TaIrAl (I4mm)

This crystal was built from TaPtAl (I4mm) by replacing Pt by Ir.

Method
Structure relaxed by r2SCAN in our DFT code. Relaxed separately: the hybrid HSE06 (our DFT code).

Computing times, on virtual CPUs of a shared Intel Xeon server
Method | k-points | One run
r2SCAN (our DFT code) | 12×12×12 | 72 s on 1 CPU
r2SCAN+D3(BJ) (our DFT code) | 12×12×12 | 37 s on 1 CPU
HSE03 (our DFT code) | 10×10×10 | 70 s on 4 CPUs
HSE06 (our DFT code) | 10×10×10 | 62 s on 4 CPUs
RPA@r2SCAN (VASP) | n/a | not given
One run is the wall time to compute the 3-atom cell from scratch, at fixed geometry with those k-points, plus any analysis of its bands, orbitals and charges, which differs between methods. The RPA's time for a cell covers about twenty starts of its program, on the primitive cell and several k-meshes, which count as one run.

The plasma energy is the unscreened one, from the bands' slopes on the Fermi surface, which was sampled on a fine grid of its own, and not on the k-mesh. It is not the plasmon's energy, which is shifted by transitions between bands. Among metals that have been measured, Drude fits to optical data mostly come within 10% of such values for simple and noble metals. They are up to about 40% lower for transition metals and their compounds, and lower still for strongly correlated ones. The mean over directions is a root mean square. Spin-orbit coupling can matter with Ir and Ta: in tests on metals with 5d elements, it lowered the plasma energy by 5% typically and 17% at most. The resistivity is only the part that phonons cause in a perfect, ordered crystal, by the Boltzmann equation with harmonic phonons and no thermal expansion. In tests, half of 74 compounds measured 1.1 to 2 times r2SCAN's value, or 1.2 to 2.1 times PBEsol's, in part from their defects. A quarter measured more, carbides often several times as much, and a few about a third less than was computed. Spin-orbit coupling is left out, and can matter with Ir or Ta: in tests with Ta, W, Re, Ir and Pt, leaving it out put the resistivity 4 to 36% low. The mean over directions is the inverse of the mean conductivity, and is near a polycrystal's value. HSE06 tends to make a metal's bands too wide and its moments too large, so a GGA is often nearer to measurement.

Properties
Property | r2SCAN | HSE06
Formation energy (eV/atom) | −0.682 | −0.758
Volume per atom (Å³) | 15.19 | 15.13
Resistivity from phonons at 300 K (mean over directions), in μΩ cm | 28.3 | n/a
Drude plasma energy (mean over directions), in eV | 4.70 | n/a

It has no band gap in r2SCAN, and the states at the Fermi level are mainly Ta d and Ir d. It has none in HSE03 or HSE06 either.

Stability
At 0 K, r2SCAN finds no imaginary vibration in a supercell of 375 atoms. The RPA's numerical error is about 5 meV per atom in a crystal with a clear gap and 15 in one without, or at times three times that, so it doesn't resolve smaller differences. In RPA@r2SCAN (VASP), at the r2SCAN geometry, this crystal's formation energy from the elements is −0.647 eV/atom.

Structure
The crystal is tetragonal (I4mm). Its primitive cell in POSCAR format:
TaIrAl
1.0
0 -2.9044 0
-2.9044 0 0
1.4522 -1.4522 -5.4033
Al Ta Ir
1 1 1
Direct
0.676 0.324 0.6479
0.9934 0.0066 0.0133
0.319 0.681 0.362